Crystal record: BaCdSn (Imm2)

This crystal was modelled from BaAgSn (Imm2) by replacing Ag by Cd.

Method
The geometry is from r2SCAN (500 eV cutoff) under symmetry constraints. Values from PBEsol follow a separate relaxation.

Computing times, on virtual CPUs of a shared Intel Xeon server
Method | k-points | One run
r2SCAN | 9×9×9 | 4.8 min on 2 CPUs
PBEsol | 9×9×9 | 5 min on 1 CPU
r2SCAN+SOC | 9×9×9 | 5.3 min on 4 CPUs
HSE06 | 7×7×7 | 3.5 min on 8 CPUs
One run is the wall time to compute the 6-atom cell from scratch, at fixed geometry with those k-points, plus any analysis of its bands, orbitals and charges, which differs between methods.

The plasma energy is the unscreened one, from the bands' slopes on the Fermi surface, which was sampled on a fine grid of its own, and not on the k-mesh. It is not the plasmon's energy, which is shifted by transitions between bands. Among metals that have been measured, Drude fits to optical data mostly come within 10% of such values for simple and noble metals. They are up to about 40% lower for transition metals and their compounds, and lower still for strongly correlated ones. The mean over directions is a root mean square. The product ρλ of resistivity and mean free path follows from the Fermi surface alone, which was sampled on a fine grid of its own, and not on the k-mesh. It assumes one mean free path λ for all electrons, and gives neither ρ nor λ by itself. The smaller it is, the less resistivity a thin film's or wire's surfaces add. As a guide to real films it is rough: among metals that have been measured, fits to resistivity against thickness match it for some, and are larger for most, at times tenfold. The mean over directions is a harmonic one.

Structure
The crystal is orthorhombic (Imm2). Its primitive cell in fractional coordinates:
a, b, c = 6.598, 6.598, 6.598 Å; α, β, γ = 132.97°, 99.08°, 99.23°
Cd 0.7932 0.6206 0.1726
Cd 0.448 0.6206 0.8274
Sn 0.6135 0.3022 0.3113
Sn 0.991 0.3022 0.6887
Ba 0.0039 0.0039 0
Ba 0.4141 0.9141 0.5

Properties
Property | Method and value
Formation energy (eV/atom) | r2SCAN gives −0.601, PBEsol gives −0.567
Volume per atom (Å³) | r2SCAN gives 32.12, PBEsol gives 30.55
Drude plasma energy (mean over directions), in eV | PBEsol gives 1.72
Resistivity times mean free path, ρλ (mean over directions), in 10⁻¹⁶ Ω m² | PBEsol gives 81.0

It has no band gap in r2SCAN, and the states at the Fermi level are mainly Sn p and Ba d. It has none in HSE06 either.

Experiment
A sample of this composition has been made, with a cell that fits Imma (quoted by Merlo et al., 1991).

Stability
At 0 K, r2SCAN finds no imaginary vibration in a supercell of 48 atoms.